Relaxed structures: TaMoGa

In TaMoGa, every Ta atom was replaced by Hf or W. Each began in the structure of TaMoGa, and the atoms and the lattice relaxed within its symmetry.

TaMoGa (I4mm), relaxed in PBEsol (our DFT code):
{"group": "I4mm", "cell": {"a": 3.339, "c": 8.551}, "sites": [["Ga", "2a", 0, 0, 0.3255], ["Mo", "2a", 0, 0, 0.6595], ["Ta", "2a", 0, 0, 0.9999]]}

TaMoGa (I4mm), relaxed in LDA (Quantum ESPRESSO):
{"group": "I4mm", "cell": {"a": 3.315, "c": 8.481}, "sites": [["Ga", "2a", 0, 0, 0.3256], ["Mo", "2a", 0, 0, 0.6597], ["Ta", "2a", 0, 0, 0.9997]]}

TaMoGa (I4mm), relaxed in vdW-DF3-opt2 (Quantum ESPRESSO):
{"group": "I4mm", "cell": {"a": 3.359, "c": 8.577}, "sites": [["Ga", "2a", 0, 0, 0.3256], ["Mo", "2a", 0, 0, 0.6595], ["Ta", "2a", 0, 0, 0.9998]]}

TaMoGa (I4mm), relaxed in rSCAN (GPAW):
{"group": "I4mm", "cell": {"a": 3.361, "c": 8.575}, "sites": [["Ga", "2a", 0, 0, 0.3252], ["Mo", "2a", 0, 0, 0.66], ["Ta", "2a", 0, 0, 0.9996]]}

TaMoGa (I4mm), relaxed in HSE06 (our DFT code):
{"group": "I4mm", "cell": {"a": 3.362, "c": 8.55}, "sites": [["Ga", "2a", 0, 0, 0.3251], ["Mo", "2a", 0, 0, 0.6605], ["Ta", "2a", 0, 0, 0.9993]]}

TaMoGa (I4mm), relaxed in HSE12s+SOC (our DFT code):
{"group": "I4mm", "cell": {"a": 3.358, "c": 8.554}, "sites": [["Ga", "2a", 0, 0, 0.3249], ["Mo", "2a", 0, 0, 0.6606], ["Ta", "2a", 0, 0, 0.9994]]}

HfMoGa (I4mm), relaxed in PBEsol (our DFT code):
{"group": "I4mm", "cell": {"a": 3.395, "c": 8.753}, "sites": [["Ga", "2a", 0, 0, 0.3187], ["Hf", "2a", 0, 0, 0.9967], ["Mo", "2a", 0, 0, 0.6695]]}

HfMoGa (I4mm), relaxed in LDA (Quantum ESPRESSO):
{"group": "I4mm", "cell": {"a": 3.373, "c": 8.642}, "sites": [["Ga", "2a", 0, 0, 0.3191], ["Hf", "2a", 0, 0, 0.9964], ["Mo", "2a", 0, 0, 0.6694]]}

HfMoGa (I4mm), relaxed in vdW-DF3-opt2 (Quantum ESPRESSO):
{"group": "I4mm", "cell": {"a": 3.415, "c": 8.784}, "sites": [["Ga", "2a", 0, 0, 0.3187], ["Hf", "2a", 0, 0, 0.9967], ["Mo", "2a", 0, 0, 0.6695]]}

HfMoGa (I4mm), relaxed in rSCAN (GPAW):
{"group": "I4mm", "cell": {"a": 3.412, "c": 8.848}, "sites": [["Ga", "2a", 0, 0, 0.3176], ["Hf", "2a", 0, 0, 0.9973], ["Mo", "2a", 0, 0, 0.67]]}

HfMoGa (I4mm), relaxed in HSE06 (our DFT code):
{"group": "I4mm", "cell": {"a": 3.404, "c": 8.908}, "sites": [["Ga", "2a", 0, 0, 0.3167], ["Hf", "2a", 0, 0, 0.9987], ["Mo", "2a", 0, 0, 0.6696]]}

HfMoGa (I4mm), relaxed in HSE12s+SOC (our DFT code):
{"group": "I4mm", "cell": {"a": 3.4, "c": 8.927}, "sites": [["Ga", "2a", 0, 0, 0.3162], ["Hf", "2a", 0, 0, 0.999], ["Mo", "2a", 0, 0, 0.6696]]}

WMoGa (I4mm), relaxed in PBEsol (our DFT code):
{"group": "I4mm", "cell": {"a": 3.241, "c": 8.637}, "sites": [["Ga", "2a", 0, 0, 0.328], ["Mo", "2a", 0, 0, 0.6562], ["W", "2a", 0, 0, 0.0007]]}

WMoGa (I4mm), relaxed in LDA (Quantum ESPRESSO):
{"group": "I4mm", "cell": {"a": 3.221, "c": 8.567}, "sites": [["Ga", "2a", 0, 0, 0.328], ["Mo", "2a", 0, 0, 0.6566], ["W", "2a", 0, 0, 0.0002]]}

WMoGa (I4mm), relaxed in vdW-DF3-opt2 (Quantum ESPRESSO):
{"group": "I4mm", "cell": {"a": 3.26, "c": 8.667}, "sites": [["Ga", "2a", 0, 0, 0.3281], ["Mo", "2a", 0, 0, 0.6563], ["W", "2a", 0, 0, 0.0006]]}

WMoGa (I4mm), relaxed in rSCAN (GPAW):
{"group": "I4mm", "cell": {"a": 3.259, "c": 8.659}, "sites": [["Ga", "2a", 0, 0, 0.328], ["Mo", "2a", 0, 0, 0.6557], ["W", "2a", 0, 0, 0.0011]]}

WMoGa (I4mm), relaxed in HSE06 (our DFT code):
{"group": "I4mm", "cell": {"a": 3.251, "c": 8.68}, "sites": [["Ga", "2a", 0, 0, 0.3279], ["Mo", "2a", 0, 0, 0.6545], ["W", "2a", 0, 0, 0.0025]]}

WMoGa (I4mm), relaxed in HSE12s+SOC (our DFT code):
{"group": "I4mm", "cell": {"a": 3.248, "c": 8.662}, "sites": [["Ga", "2a", 0, 0, 0.3277], ["Mo", "2a", 0, 0, 0.6548], ["W", "2a", 0, 0, 0.0024]]}

WMoGa (I4mm), held on the lattice of TaMoGa, relaxed in r2SCAN (our DFT code):
{"group": "I4mm", "cell": {"a": 3.362, "c": 8.578}, "sites": [["Ga", "2a", 0, 0, 0.3285], ["Mo", "2a", 0, 0, 0.6554], ["W", "2a", 0, 0, 0.001]]}

WMoGa (I4mm), held on the lattice of TaMoGa, relaxed in PBEsol (our DFT code):
{"group": "I4mm", "cell": {"a": 3.339, "c": 8.551}, "sites": [["Ga", "2a", 0, 0, 0.3283], ["Mo", "2a", 0, 0, 0.6554], ["W", "2a", 0, 0, 0.0012]]}

WMoGa (I4mm), held on the lattice of TaMoGa, relaxed in LDA (Quantum ESPRESSO):
{"group": "I4mm", "cell": {"a": 3.315, "c": 8.481}, "sites": [["Ga", "2a", 0, 0, 0.3283], ["Mo", "2a", 0, 0, 0.6559], ["W", "2a", 0, 0, 0.0007]]}

WMoGa (I4mm), held on the lattice of TaMoGa, relaxed in vdW-DF3-opt2 (Quantum ESPRESSO):
{"group": "I4mm", "cell": {"a": 3.359, "c": 8.577}, "sites": [["Ga", "2a", 0, 0, 0.3284], ["Mo", "2a", 0, 0, 0.6555], ["W", "2a", 0, 0, 0.0011]]}

WMoGa (I4mm), held on the lattice of TaMoGa, relaxed in rSCAN (GPAW):
{"group": "I4mm", "cell": {"a": 3.361, "c": 8.575}, "sites": [["Ga", "2a", 0, 0, 0.3284], ["Mo", "2a", 0, 0, 0.6552], ["W", "2a", 0, 0, 0.0014]]}

WMoGa (I4mm), held on the lattice of TaMoGa, relaxed in HSE06 (our DFT code):
{"group": "I4mm", "cell": {"a": 3.362, "c": 8.55}, "sites": [["Ga", "2a", 0, 0, 0.3282], ["Mo", "2a", 0, 0, 0.6549], ["W", "2a", 0, 0, 0.0018]]}

WMoGa (I4mm), held on the lattice of TaMoGa, relaxed in HSE12s+SOC (our DFT code):
{"group": "I4mm", "cell": {"a": 3.358, "c": 8.554}, "sites": [["Ga", "2a", 0, 0, 0.328], ["Mo", "2a", 0, 0, 0.6551], ["W", "2a", 0, 0, 0.0018]]}
